Relaxed structures: AgF2

Biaxial strain was applied to AgF2 in the (001) plane. Positive strain is tensile. The atoms and the rest of the lattice relaxed, so that the only stress is the imposed one.

AgF2 (Pbca), relaxed in rev-vdW-DF2 (Quantum ESPRESSO):
{"group": "Pbca", "cell": {"a": 5.235, "b": 5.656, "c": 5.714}, "sites": [["Ag", "4a", 0, 0, 0], ["F", "8c", 0.1803, 0.1896, 0.3792]]}

AgF2 (Pbca), +1% biaxial strain in the (001) plane, relaxed in r2SCAN+D3(BJ) (VASP):
{"group": "Pbca", "cell": {"a": 5.257, "b": 5.702, "c": 5.489}, "sites": [["Ag", "4a", 0, 0, 0], ["F", "8c", 0.1876, 0.1953, 0.3824]]}

AgF2 (Pbca), +1% biaxial strain in the (001) plane, relaxed in rev-vdW-DF2 (Quantum ESPRESSO):
{"group": "Pbca", "cell": {"a": 5.288, "b": 5.712, "c": 5.638}, "sites": [["Ag", "4a", 0, 0, 0], ["F", "8c", 0.1836, 0.1917, 0.383]]}

AgF2 (Pbca), +2% biaxial strain in the (001) plane, relaxed in r2SCAN+D3(BJ) (VASP):
{"group": "Pbca", "cell": {"a": 5.309, "b": 5.758, "c": 5.42}, "sites": [["Ag", "4a", 0, 0, 0], ["F", "8c", 0.1896, 0.1963, 0.3878]]}

AgF2 (Pbca), +2% biaxial strain in the (001) plane, relaxed in rev-vdW-DF2 (Quantum ESPRESSO):
{"group": "Pbca", "cell": {"a": 5.34, "b": 5.769, "c": 5.567}, "sites": [["Ag", "4a", 0, 0, 0], ["F", "8c", 0.1862, 0.1933, 0.3876]]}

AgF2 (Pbca), +2% biaxial strain in the (001) plane, relaxed in optB88-vdW (CP2K):
{"group": "Pbca", "cell": {"a": 5.383, "b": 5.814, "c": 5.484}, "sites": [["Ag", "4a", 0, 0, 0], ["F", "8c", 0.1763, 0.1832, 0.3896]]}

AgF2 (Pbca), +3% biaxial strain in the (001) plane, relaxed in r2SCAN+D3(BJ) (VASP) (doubtful):
{"group": "Pbca", "cell": {"a": 5.351, "b": 5.361, "c": 5.815}, "sites": [["Ag", "4a", 0, 0, 0], ["F", "8c", 0.1055, 0.6904, 0.1962]]}

AgF2 (Pbca), +3% biaxial strain in the (001) plane, relaxed in rev-vdW-DF2 (Quantum ESPRESSO):
{"group": "Pbca", "cell": {"a": 5.393, "b": 5.825, "c": 5.503}, "sites": [["Ag", "4a", 0, 0, 0], ["F", "8c", 0.1884, 0.1943, 0.3929]]}

AgF2 (Pbca), +3% biaxial strain in the (001) plane, relaxed in optB88-vdW (CP2K):
{"group": "Pbca", "cell": {"a": 5.393, "b": 5.436, "c": 5.871}, "sites": [["Ag", "4a", 0, 0, 0], ["F", "8c", 0.1054, 0.6768, 0.1821]]}

AgF2 (Pbca), +3% biaxial strain in the (001) plane, other dimensions held, relaxed in r2SCAN+D3(BJ) (VASP):
{"group": "Pbca", "cell": {"a": 5.361, "b": 5.815, "c": 5.565}, "sites": [["Ag", "4a", 0, 0, 0], ["F", "8c", 0.2017, 0.2072, 0.3896]]}

AgF2 (Pbca), +3% biaxial strain in the (001) plane, other dimensions held, relaxed in rev-vdW-DF2 (Quantum ESPRESSO):
{"group": "Pbca", "cell": {"a": 5.393, "b": 5.825, "c": 5.713}, "sites": [["Ag", "4a", 0, 0, 0], ["F", "8c", 0.1966, 0.2025, 0.391]]}

AgF2 (Pbca), +3% biaxial strain in the (001) plane, other dimensions held, relaxed in optB88-vdW (CP2K):
{"group": "Pbca", "cell": {"a": 5.436, "b": 5.871, "c": 5.664}, "sites": [["Ag", "4a", 0, 0, 0], ["F", "8c", 0.188, 0.1949, 0.3894]]}
